SrNiGe3 (I4mm)

The starting structure is a calculated one from the Open Quantum Materials Database.

Method
Structure relaxed by r2SCAN in a DFT program. Relaxed separately: the hybrid HSE06.

Computing times, on virtual CPUs of a shared AMD EPYC server
Method | k-points | One run
r2SCAN | 9×9×9 | 84 s on 1 CPU
r2SCAN+rVV10 | 9×9×9 | 56 s on 1 CPU
HSE06 | 7×7×7 | 86 s on 4 CPUs
PBEsol+DMFT (w2dynamics) | 10×10×10 | not given
One run is the wall time to compute the 5-atom cell from scratch, at fixed geometry with those k-points, plus any analysis of its bands, orbitals and charges, which differs between methods. DMFT's k-points and times are for primitive cells, which can have fewer atoms, and one run covers its bands and all the iterations of its loop.

The properties listed below are for a state with no moment on Ni. The plasma energy is the unscreened one, from the bands' slopes on the Fermi surface, which was sampled on a fine grid of its own, and not on the k-mesh. It is not the plasmon's energy, which is shifted by transitions between bands. Among metals that have been measured, Drude fits to optical data mostly come within 10% of such values for simple and noble metals. They are up to about 40% lower for transition metals and their compounds, and lower still for strongly correlated ones. The mean over directions is a root mean square. The resistivity is only the part that phonons cause in a perfect, ordered crystal, by the Boltzmann equation with harmonic phonons and no thermal expansion. In tests, half of 74 compounds measured 1.1 to 2 times r2SCAN's value, or 1.2 to 2.1 times PBEsol's, in part from their defects. A quarter measured more, carbides often several times as much, and a few about a third less than was computed. The mean over directions is the inverse of the mean conductivity, and is near a polycrystal's value. HSE06 tends to make a metal's bands too wide and its moments too large, so a GGA is often nearer to measurement.

Structure
{"space_group": "I4mm (No. 107)", "abc_angstrom": [4.363, 4.363, 9.975], "angles": [90, 90, 90], "sites": [["Ni", "2a", 0, 0, 0.6504], ["Ge", "2a", 0, 0, 0.4131], ["Ge", "4b", 0, 0.5, 0.2502], ["Sr", "2a", 0, 0, 0.999]]}

Properties
Property | Method and value
Formation energy (eV/atom) | r2SCAN gives −0.464, HSE06 gives −0.452
Volume per atom (Å³) | r2SCAN gives 18.99, HSE06 gives 18.90
Resistivity from phonons at 300 K (mean over directions), in μΩ cm | r2SCAN gives 20.6
Drude plasma energy (mean over directions), in eV | r2SCAN gives 4.80

It has no band gap in r2SCAN, and the states at the Fermi level are mainly Ge p and Ni d. It has none in HSE06 either. Dynamical mean-field theory (PBEsol+DMFT in w2dynamics; U = 8.5 eV and J = 0.93 eV on Ni d) describes the paramagnet at 600 K. Such results depend on U and J. The paramagnet is a Fermi liquid. It has a mass enhancement of 1.1 and no large unscreened d moment.

Stability
At 0 K, r2SCAN finds no imaginary vibration in a supercell of 135 atoms.